Computed properties of Pt4PdCu7 (P-3m1)

The starting structure is a calculated one from the Alexandria database (agm006053420).

How was it computed?
The geometry is from r2SCAN (our DFT code, 500 eV cutoff) under symmetry constraints. Values from PBEsol (our DFT code), the machine-learned potential SevenNet-l3i5 and the hybrid HSE06 (our DFT code) follow a separate relaxation.

Computing times, on virtual CPUs of a shared AMD EPYC server
Method | k-points | One run
r2SCAN (our DFT code) | 14×14×1 | 60 s on 1 CPU
r2SCAN (VASP) | 14×14×1 | not given
PBEsol (our DFT code) | 14×14×1 | 24 s on 1 CPU
r2SCAN+SOC (VASP) | 14×14×1 | not given
r2SCAN-L (VASP) | 14×14×1 | not given
TPSS (VASP) | 14×14×1 | not given
HSE06 (our DFT code) | 13×13×1 | 30 s on 8 CPUs
HSE12s (our DFT code) | 13×13×1 | 32 s on 8 CPUs
SevenNet-l3i5 | n/a | under 1 s on 1 CPU
PBEsol+DMFT (w2dynamics) | 14×14×2 | not given
One run is the wall time to compute the 12-atom cell from scratch, at fixed geometry with those k-points, plus any analysis of its bands, orbitals and charges, which differs between methods. DMFT's k-points and times are for primitive cells, which can have fewer atoms, and one run covers its bands and all the iterations of its loop.

HSE06 tends to make a metal's bands too wide and its moments too large, so a GGA is often nearer to measurement. The density of states is a broadened average over interpolated bands, and can be 20% or more from the value at the Fermi level itself.

Where are the atoms?
data_Pt4PdCu7
_symmetry_space_group_name_H-M 'P-3m1'
_symmetry_Int_Tables_number 164
_cell_length_a 2.697
_cell_length_b 2.697
_cell_length_c 25.273
_cell_angle_alpha 90
_cell_angle_beta 90
_cell_angle_gamma 120
loop_
_atom_site_label
_atom_site_fract_x
_atom_site_fract_y
_atom_site_fract_z
Cu1 0 0 0.5
Cu2 0 0 0.2534
Cu3 0.6667 0.3333 0.3302
Cu4 0.6667 0.3333 0.0834
Pd1 0 0 0
Pt1 0.3333 0.6667 0.1683
Pt2 0.3333 0.6667 0.4153

What does the calculation predict?
Method | Formation energy (eV/atom) | Bulk modulus (GPa) | Density of states within 0.4 eV of E_F (states/eV per atom) | Shear modulus (GPa)
r2SCAN | −0.136 | n/a | 0.40 | n/a
PBEsol | −0.114 | 212 | 0.43 | 82
SevenNet-l3i5 | −0.115 | 185 | n/a | 60
HSE06 | −0.182 | 181 | 0.29 | 71

What is known of its stability?
At 0 K, PBEsol finds no imaginary vibration at the zone centre.